Relaxed structures: Ti2NiZn5

Biaxial strain was applied to Ti2NiZn5 in the (110) plane. Positive strain is tensile. Indices refer to the conventional cell of the ordered crystal (I4/mmm). On the tetragonal axes of the simpler crystal in which Ni and Zn aren't told apart, (110) is of the type {100}. The atoms and the rest of the lattice relaxed, so that the only stress is the imposed one.

Ti2NiZn5 (I4/mmm), relaxed in r2SCAN:
{"group": "I4/mmm", "cell": {"a": 3.874, "c": 14.782}, "sites": [["Ni", "2a", 0, 0, 0], ["Ti", "4e", 0, 0, 0.2431], ["Zn", "2b", 0, 0, 0.5], ["Zn", "8g", 0, 0.5, 0.115]]}

Ti2NiZn5 (I4/mmm), relaxed in r2SCAN+rVV10:
{"group": "I4/mmm", "cell": {"a": 3.859, "c": 14.717}, "sites": [["Ni", "2a", 0, 0, 0], ["Ti", "4e", 0, 0, 0.2433], ["Zn", "2b", 0, 0, 0.5], ["Zn", "8g", 0, 0.5, 0.1149]]}

Ti2NiZn5 (I4/mmm), relaxed in HSE06:
{"group": "I4/mmm", "cell": {"a": 3.865, "c": 15.229}, "sites": [["Ni", "2a", 0, 0, 0], ["Ti", "4e", 0, 0, 0.2433], ["Zn", "2b", 0, 0, 0.5], ["Zn", "8g", 0, 0.5, 0.1166]]}

Ti2NiZn5 (I4/mmm), -1% biaxial strain in the (110) plane, relaxed in r2SCAN:
{"group": "Fmmm", "cell": {"a": 5.422, "b": 5.553, "c": 14.64}, "sites": [["Ni", "4a", 0, 0, 0], ["Ti", "8i", 0, 0, 0.2434], ["Zn", "4b", 0, 0, 0.5], ["Zn", "16j", 0.25, 0.25, 0.1148]]}

Ti2NiZn5 (I4/mmm), -1% biaxial strain in the (110) plane, relaxed in PBEsol:
{"group": "Fmmm", "cell": {"a": 5.368, "b": 5.5, "c": 14.674}, "sites": [["Ni", "4a", 0, 0, 0], ["Ti", "8i", 0, 0, 0.2438], ["Zn", "4b", 0, 0, 0.5], ["Zn", "16j", 0.25, 0.25, 0.1155]]}

Ti2NiZn5 (I4/mmm), -1% biaxial strain in the (110) plane, relaxed in r2SCAN+rVV10:
{"group": "Fmmm", "cell": {"a": 5.403, "b": 5.535, "c": 14.569}, "sites": [["Ni", "4a", 0, 0, 0], ["Ti", "8i", 0, 0, 0.2436], ["Zn", "4b", 0, 0, 0.5], ["Zn", "16j", 0.25, 0.25, 0.1147]]}

Ti2NiZn5 (I4/mmm), -1% biaxial strain in the (110) plane, relaxed in HSE06:
{"group": "Fmmm", "cell": {"a": 5.411, "b": 5.543, "c": 15.075}, "sites": [["Ni", "4a", 0, 0, 0], ["Ti", "8i", 0, 0, 0.2432], ["Zn", "4b", 0, 0, 0.5], ["Zn", "16j", 0.25, 0.25, 0.1164]]}

Ti2NiZn5 (I4/mmm), -0.5% biaxial strain in the (110) plane, relaxed in r2SCAN:
{"group": "Fmmm", "cell": {"a": 5.45, "b": 5.515, "c": 14.714}, "sites": [["Ni", "4a", 0, 0, 0], ["Ti", "8i", 0, 0, 0.2433], ["Zn", "4b", 0, 0, 0.5], ["Zn", "16j", 0.25, 0.25, 0.1149]]}

Ti2NiZn5 (I4/mmm), -0.5% biaxial strain in the (110) plane, relaxed in PBEsol:
{"group": "Fmmm", "cell": {"a": 5.395, "b": 5.461, "c": 14.748}, "sites": [["Ni", "4a", 0, 0, 0], ["Ti", "8i", 0, 0, 0.2437], ["Zn", "4b", 0, 0, 0.5], ["Zn", "16j", 0.25, 0.25, 0.1156]]}

Ti2NiZn5 (I4/mmm), -0.5% biaxial strain in the (110) plane, relaxed in r2SCAN+rVV10:
{"group": "Fmmm", "cell": {"a": 5.431, "b": 5.497, "c": 14.643}, "sites": [["Ni", "4a", 0, 0, 0], ["Ti", "8i", 0, 0, 0.2434], ["Zn", "4b", 0, 0, 0.5], ["Zn", "16j", 0.25, 0.25, 0.1148]]}

Ti2NiZn5 (I4/mmm), -0.5% biaxial strain in the (110) plane, relaxed in HSE06:
{"group": "Fmmm", "cell": {"a": 5.439, "b": 5.502, "c": 15.152}, "sites": [["Ni", "4a", 0, 0, 0], ["Ti", "8i", 0, 0, 0.2433], ["Zn", "4b", 0, 0, 0.5], ["Zn", "16j", 0.25, 0.25, 0.1165]]}

Ti2NiZn5 (I4/mmm), +0.5% biaxial strain in the (110) plane, relaxed in r2SCAN:
{"group": "Fmmm", "cell": {"a": 5.441, "b": 5.504, "c": 14.862}, "sites": [["Ni", "4a", 0, 0, 0], ["Ti", "8i", 0, 0, 0.243], ["Zn", "4b", 0, 0, 0.5], ["Zn", "16j", 0.25, 0.25, 0.1151]]}

Ti2NiZn5 (I4/mmm), +0.5% biaxial strain in the (110) plane, relaxed in PBEsol:
{"group": "Fmmm", "cell": {"a": 5.385, "b": 5.449, "c": 14.897}, "sites": [["Ni", "4a", 0, 0, 0], ["Ti", "8i", 0, 0, 0.2436], ["Zn", "4b", 0, 0, 0.5], ["Zn", "16j", 0.25, 0.25, 0.1157]]}

Ti2NiZn5 (I4/mmm), +0.5% biaxial strain in the (110) plane, relaxed in r2SCAN+rVV10:
{"group": "Fmmm", "cell": {"a": 5.42, "b": 5.485, "c": 14.79}, "sites": [["Ni", "4a", 0, 0, 0], ["Ti", "8i", 0, 0, 0.2431], ["Zn", "4b", 0, 0, 0.5], ["Zn", "16j", 0.25, 0.25, 0.1149]]}

Ti2NiZn5 (I4/mmm), +0.5% biaxial strain in the (110) plane, relaxed in HSE06:
{"group": "Fmmm", "cell": {"a": 5.433, "b": 5.493, "c": 15.304}, "sites": [["Ni", "4a", 0, 0, 0], ["Ti", "8i", 0, 0, 0.2432], ["Zn", "4b", 0, 0, 0.5], ["Zn", "16j", 0.25, 0.25, 0.1167]]}

Ti2NiZn5 (I4/mmm), +1% biaxial strain in the (110) plane, relaxed in r2SCAN:
{"group": "Fmmm", "cell": {"a": 5.406, "b": 5.532, "c": 14.936}, "sites": [["Ni", "4a", 0, 0, 0], ["Ti", "8i", 0, 0, 0.2429], ["Zn", "4b", 0, 0, 0.5], ["Zn", "16j", 0.25, 0.25, 0.1151]]}

Ti2NiZn5 (I4/mmm), +1% biaxial strain in the (110) plane, relaxed in PBEsol:
{"group": "Fmmm", "cell": {"a": 5.35, "b": 5.477, "c": 14.971}, "sites": [["Ni", "4a", 0, 0, 0], ["Ti", "8i", 0, 0, 0.2435], ["Zn", "4b", 0, 0, 0.5], ["Zn", "16j", 0.25, 0.25, 0.1158]]}

Ti2NiZn5 (I4/mmm), +1% biaxial strain in the (110) plane, relaxed in r2SCAN+rVV10:
{"group": "Fmmm", "cell": {"a": 5.384, "b": 5.513, "c": 14.863}, "sites": [["Ni", "4a", 0, 0, 0], ["Ti", "8i", 0, 0, 0.2431], ["Zn", "4b", 0, 0, 0.5], ["Zn", "16j", 0.25, 0.25, 0.115]]}

Ti2NiZn5 (I4/mmm), +1% biaxial strain in the (110) plane, relaxed in HSE06:
{"group": "Fmmm", "cell": {"a": 5.403, "b": 5.52, "c": 15.38}, "sites": [["Ni", "4a", 0, 0, 0], ["Ti", "8i", 0, 0, 0.243], ["Zn", "4b", 0, 0, 0.5], ["Zn", "16j", 0.25, 0.25, 0.1168]]}

Ti2NiZn5 (I4/mmm), +1% biaxial strain in the (110) plane, other dimensions held, relaxed in r2SCAN:
{"group": "Fmmm", "cell": {"a": 5.477, "b": 5.532, "c": 14.936}, "sites": [["Ni", "4a", 0, 0, 0], ["Ti", "8i", 0, 0, 0.2428], ["Zn", "4b", 0, 0, 0.5], ["Zn", "16j", 0.25, 0.25, 0.1151]]}

Ti2NiZn5 (I4/mmm), +1% biaxial strain in the (110) plane, other dimensions held, relaxed in PBEsol:
{"group": "Fmmm", "cell": {"a": 5.422, "b": 5.477, "c": 14.971}, "sites": [["Ni", "4a", 0, 0, 0], ["Ti", "8i", 0, 0, 0.2433], ["Zn", "4b", 0, 0, 0.5], ["Zn", "16j", 0.25, 0.25, 0.1158]]}

Ti2NiZn5 (I4/mmm), +1% biaxial strain in the (110) plane, other dimensions held, relaxed in r2SCAN+rVV10:
{"group": "Fmmm", "cell": {"a": 5.458, "b": 5.513, "c": 14.863}, "sites": [["Ni", "4a", 0, 0, 0], ["Ti", "8i", 0, 0, 0.243], ["Zn", "4b", 0, 0, 0.5], ["Zn", "16j", 0.25, 0.25, 0.1149]]}

Ti2NiZn5 (I4/mmm), +1% biaxial strain in the (110) plane, other dimensions held, relaxed in HSE06:
{"group": "Fmmm", "cell": {"a": 5.466, "b": 5.52, "c": 15.38}, "sites": [["Ni", "4a", 0, 0, 0], ["Ti", "8i", 0, 0, 0.2432], ["Zn", "4b", 0, 0, 0.5], ["Zn", "16j", 0.25, 0.25, 0.1168]]}
